Relaxed structures: BaTaNbO6

A uniaxial stress strained BaTaNbO6 along [001]. Positive strain is tensile. Indices refer to the conventional cell of the ordered crystal (Cm). The atoms and the rest of the lattice relaxed, so that the only stress is the imposed one.

BaTaNbO6 (Cm), relaxed in r2SCAN+SOC (our DFT code):
{"group": "Cm", "cell": {"a": 9.921, "b": 3.904, "c": 7.86, "beta": 112.09}, "sites": [["Ba", "2a", 0.4988, 0.5, 0.9969], ["Nb", "2a", 0.3271, 0.5, 0.3879], ["O", "2a", 0.0073, 0, 0.6646], ["O", "2a", 0.1911, 0.5, 0.1573], ["O", "2a", 0.1962, 0.5, 0.5626], ["O", "2a", 0.3014, 0, 0.4394], ["O", "2a", 0.3107, 0, 0.8443], ["O", "2a", 0.4933, 0.5, 0.3357], ["Ta", "2a", 0.1741, 0, 0.6113]]}

BaTaNbO6 (Cm), relaxed in LDA (SIESTA):
{"group": "Cm", "cell": {"a": 9.738, "b": 3.874, "c": 7.723, "beta": 112.1}, "sites": [["Ba", "2a", 0.499, 0.5, 0.9976], ["Nb", "2a", 0.327, 0.5, 0.3875], ["O", "2a", 0.0034, 0, 0.6639], ["O", "2a", 0.1899, 0.5, 0.1501], ["O", "2a", 0.1966, 0.5, 0.5639], ["O", "2a", 0.3012, 0, 0.4385], ["O", "2a", 0.3112, 0, 0.8505], ["O", "2a", 0.4977, 0.5, 0.3361], ["Ta", "2a", 0.1741, 0, 0.6119]]}

BaTaNbO6 (Cm), -0.75% uniaxial strain along [001], relaxed in r2SCAN (our DFT code):
{"group": "Cm", "cell": {"a": 9.927, "b": 3.908, "c": 7.802, "beta": 111.93}, "sites": [["Ba", "2a", 0.4987, 0.5, 0.9971], ["Nb", "2a", 0.3272, 0.5, 0.3874], ["O", "2a", 0.007, 0, 0.6651], ["O", "2a", 0.1917, 0.5, 0.1556], ["O", "2a", 0.1962, 0.5, 0.563], ["O", "2a", 0.3015, 0, 0.4388], ["O", "2a", 0.3101, 0, 0.8461], ["O", "2a", 0.4936, 0.5, 0.3351], ["Ta", "2a", 0.174, 0, 0.6118]]}

BaTaNbO6 (Cm), -0.75% uniaxial strain along [001], relaxed in PBEsol (our DFT code):
{"group": "Cm", "cell": {"a": 9.926, "b": 3.902, "c": 7.756, "beta": 112.66}, "sites": [["Ba", "2a", 0.4989, 0.5, 0.9972], ["Nb", "2a", 0.3269, 0.5, 0.3881], ["O", "2a", 0.008, 0, 0.6665], ["O", "2a", 0.1881, 0.5, 0.1539], ["O", "2a", 0.1968, 0.5, 0.563], ["O", "2a", 0.3011, 0, 0.4384], ["O", "2a", 0.3136, 0, 0.8483], ["O", "2a", 0.4923, 0.5, 0.3335], ["Ta", "2a", 0.1743, 0, 0.611]]}

BaTaNbO6 (Cm), -0.75% uniaxial strain along [001], relaxed in r2SCAN+SOC (our DFT code):
{"group": "Cm", "cell": {"a": 9.925, "b": 3.907, "c": 7.801, "beta": 111.93}, "sites": [["Ba", "2a", 0.4987, 0.5, 0.997], ["Nb", "2a", 0.3272, 0.5, 0.3874], ["O", "2a", 0.007, 0, 0.6651], ["O", "2a", 0.1918, 0.5, 0.1557], ["O", "2a", 0.1961, 0.5, 0.5629], ["O", "2a", 0.3014, 0, 0.439], ["O", "2a", 0.3101, 0, 0.8459], ["O", "2a", 0.4937, 0.5, 0.3352], ["Ta", "2a", 0.174, 0, 0.6117]]}

BaTaNbO6 (Cm), -0.75% uniaxial strain along [001], relaxed in LDA (SIESTA):
{"group": "Cm", "cell": {"a": 9.739, "b": 3.877, "c": 7.666, "beta": 111.92}, "sites": [["Ba", "2a", 0.4989, 0.5, 0.9977], ["Nb", "2a", 0.327, 0.5, 0.3869], ["O", "2a", 0.003, 0, 0.6643], ["O", "2a", 0.1906, 0.5, 0.1483], ["O", "2a", 0.1966, 0.5, 0.5644], ["O", "2a", 0.3012, 0, 0.4379], ["O", "2a", 0.3105, 0, 0.8523], ["O", "2a", 0.4981, 0.5, 0.3357], ["Ta", "2a", 0.1741, 0, 0.6125]]}

BaTaNbO6 (Cm), +0.75% uniaxial strain along [001], relaxed in r2SCAN (our DFT code):
{"group": "Cm", "cell": {"a": 9.92, "b": 3.902, "c": 7.92, "beta": 112.27}, "sites": [["Ba", "2a", 0.499, 0.5, 0.9968], ["Nb", "2a", 0.327, 0.5, 0.3883], ["O", "2a", 0.0077, 0, 0.6642], ["O", "2a", 0.1902, 0.5, 0.1589], ["O", "2a", 0.1963, 0.5, 0.5623], ["O", "2a", 0.3014, 0, 0.4397], ["O", "2a", 0.3114, 0, 0.8429], ["O", "2a", 0.4929, 0.5, 0.3361], ["Ta", "2a", 0.1742, 0, 0.6109]]}

BaTaNbO6 (Cm), +0.75% uniaxial strain along [001], relaxed in PBEsol (our DFT code):
{"group": "Cm", "cell": {"a": 9.919, "b": 3.896, "c": 7.873, "beta": 113.0}, "sites": [["Ba", "2a", 0.4991, 0.5, 0.9969], ["Nb", "2a", 0.3268, 0.5, 0.3891], ["O", "2a", 0.0086, 0, 0.6655], ["O", "2a", 0.1867, 0.5, 0.1573], ["O", "2a", 0.1969, 0.5, 0.5622], ["O", "2a", 0.301, 0, 0.4393], ["O", "2a", 0.3149, 0, 0.845], ["O", "2a", 0.4916, 0.5, 0.3346], ["Ta", "2a", 0.1744, 0, 0.6101]]}

BaTaNbO6 (Cm), +0.75% uniaxial strain along [001], relaxed in r2SCAN+SOC (our DFT code):
{"group": "Cm", "cell": {"a": 9.919, "b": 3.901, "c": 7.919, "beta": 112.28}, "sites": [["Ba", "2a", 0.499, 0.5, 0.9967], ["Nb", "2a", 0.327, 0.5, 0.3884], ["O", "2a", 0.0077, 0, 0.6641], ["O", "2a", 0.1903, 0.5, 0.1589], ["O", "2a", 0.1962, 0.5, 0.5622], ["O", "2a", 0.3013, 0, 0.4398], ["O", "2a", 0.3114, 0, 0.8428], ["O", "2a", 0.493, 0.5, 0.3362], ["Ta", "2a", 0.1742, 0, 0.6109]]}

BaTaNbO6 (Cm), +0.75% uniaxial strain along [001], relaxed in LDA (SIESTA):
{"group": "Cm", "cell": {"a": 9.737, "b": 3.871, "c": 7.782, "beta": 112.29}, "sites": [["Ba", "2a", 0.4991, 0.5, 0.9975], ["Nb", "2a", 0.3269, 0.5, 0.3881], ["O", "2a", 0.0038, 0, 0.6635], ["O", "2a", 0.1891, 0.5, 0.1519], ["O", "2a", 0.1967, 0.5, 0.5635], ["O", "2a", 0.3012, 0, 0.439], ["O", "2a", 0.3118, 0, 0.8488], ["O", "2a", 0.4973, 0.5, 0.3365], ["Ta", "2a", 0.1742, 0, 0.6114]]}

BaTaNbO6 (Cm), +1.5% uniaxial strain along [001], relaxed in r2SCAN (our DFT code):
{"group": "Cm", "cell": {"a": 9.919, "b": 3.899, "c": 7.979, "beta": 112.47}, "sites": [["Ba", "2a", 0.4991, 0.5, 0.9965], ["Nb", "2a", 0.3268, 0.5, 0.3887], ["O", "2a", 0.0081, 0, 0.6637], ["O", "2a", 0.1895, 0.5, 0.1604], ["O", "2a", 0.1964, 0.5, 0.562], ["O", "2a", 0.3012, 0, 0.4401], ["O", "2a", 0.3121, 0, 0.8414], ["O", "2a", 0.4924, 0.5, 0.3367], ["Ta", "2a", 0.1743, 0, 0.6105]]}

BaTaNbO6 (Cm), +1.5% uniaxial strain along [001], relaxed in PBEsol (our DFT code):
{"group": "Cm", "cell": {"a": 9.917, "b": 3.893, "c": 7.932, "beta": 113.19}, "sites": [["Ba", "2a", 0.4993, 0.5, 0.9967], ["Nb", "2a", 0.3266, 0.5, 0.3896], ["O", "2a", 0.009, 0, 0.665], ["O", "2a", 0.186, 0.5, 0.1588], ["O", "2a", 0.197, 0.5, 0.5619], ["O", "2a", 0.3009, 0, 0.4398], ["O", "2a", 0.3156, 0, 0.8435], ["O", "2a", 0.4912, 0.5, 0.3352], ["Ta", "2a", 0.1745, 0, 0.6097]]}

BaTaNbO6 (Cm), +1.5% uniaxial strain along [001], relaxed in r2SCAN+SOC (our DFT code):
{"group": "Cm", "cell": {"a": 9.917, "b": 3.898, "c": 7.978, "beta": 112.47}, "sites": [["Ba", "2a", 0.4991, 0.5, 0.9965], ["Nb", "2a", 0.3269, 0.5, 0.3888], ["O", "2a", 0.0081, 0, 0.6636], ["O", "2a", 0.1895, 0.5, 0.1604], ["O", "2a", 0.1963, 0.5, 0.5619], ["O", "2a", 0.3012, 0, 0.4402], ["O", "2a", 0.3121, 0, 0.8412], ["O", "2a", 0.4925, 0.5, 0.3368], ["Ta", "2a", 0.1743, 0, 0.6104]]}

BaTaNbO6 (Cm), +1.5% uniaxial strain along [001], relaxed in LDA (SIESTA):
{"group": "Cm", "cell": {"a": 9.735, "b": 3.869, "c": 7.84, "beta": 112.47}, "sites": [["Ba", "2a", 0.4993, 0.5, 0.9973], ["Nb", "2a", 0.3268, 0.5, 0.3886], ["O", "2a", 0.0041, 0, 0.663], ["O", "2a", 0.1884, 0.5, 0.1537], ["O", "2a", 0.1967, 0.5, 0.5631], ["O", "2a", 0.3011, 0, 0.4394], ["O", "2a", 0.3125, 0, 0.8471], ["O", "2a", 0.4969, 0.5, 0.337], ["Ta", "2a", 0.1742, 0, 0.6109]]}

BaTaNbO6 (Cm), +1.5% uniaxial strain along [001], other dimensions held, relaxed in r2SCAN (our DFT code):
{"group": "Cm", "cell": {"a": 9.945, "b": 3.905, "c": 7.979, "beta": 112.41}, "sites": [["Ba", "2a", 0.4991, 0.5, 0.9965], ["Nb", "2a", 0.3269, 0.5, 0.389], ["O", "2a", 0.0085, 0, 0.6638], ["O", "2a", 0.1896, 0.5, 0.1612], ["O", "2a", 0.1963, 0.5, 0.5618], ["O", "2a", 0.3012, 0, 0.4402], ["O", "2a", 0.3121, 0, 0.8406], ["O", "2a", 0.492, 0.5, 0.3366], ["Ta", "2a", 0.1742, 0, 0.6102]]}

BaTaNbO6 (Cm), +1.5% uniaxial strain along [001], other dimensions held, relaxed in PBEsol (our DFT code):
{"group": "Cm", "cell": {"a": 9.944, "b": 3.899, "c": 7.932, "beta": 113.13}, "sites": [["Ba", "2a", 0.4992, 0.5, 0.9966], ["Nb", "2a", 0.3268, 0.5, 0.3899], ["O", "2a", 0.0094, 0, 0.6651], ["O", "2a", 0.186, 0.5, 0.1596], ["O", "2a", 0.1969, 0.5, 0.5618], ["O", "2a", 0.3009, 0, 0.4399], ["O", "2a", 0.3155, 0, 0.8427], ["O", "2a", 0.4908, 0.5, 0.3351], ["Ta", "2a", 0.1744, 0, 0.6093]]}

BaTaNbO6 (Cm), +1.5% uniaxial strain along [001], other dimensions held, relaxed in r2SCAN+SOC (our DFT code):
{"group": "Cm", "cell": {"a": 9.943, "b": 3.904, "c": 7.978, "beta": 112.4}, "sites": [["Ba", "2a", 0.499, 0.5, 0.9964], ["Nb", "2a", 0.327, 0.5, 0.3891], ["O", "2a", 0.0085, 0, 0.6637], ["O", "2a", 0.1896, 0.5, 0.1612], ["O", "2a", 0.1963, 0.5, 0.5618], ["O", "2a", 0.3012, 0, 0.4404], ["O", "2a", 0.3121, 0, 0.8405], ["O", "2a", 0.4922, 0.5, 0.3367], ["Ta", "2a", 0.1742, 0, 0.6102]]}

BaTaNbO6 (Cm), +1.5% uniaxial strain along [001], other dimensions held, relaxed in LDA (SIESTA):
{"group": "Cm", "cell": {"a": 9.762, "b": 3.875, "c": 7.84, "beta": 112.43}, "sites": [["Ba", "2a", 0.4992, 0.5, 0.9972], ["Nb", "2a", 0.327, 0.5, 0.3889], ["O", "2a", 0.0045, 0, 0.6631], ["O", "2a", 0.1884, 0.5, 0.1545], ["O", "2a", 0.1967, 0.5, 0.563], ["O", "2a", 0.3011, 0, 0.4396], ["O", "2a", 0.3125, 0, 0.8463], ["O", "2a", 0.4965, 0.5, 0.3369], ["Ta", "2a", 0.1741, 0, 0.6105]]}
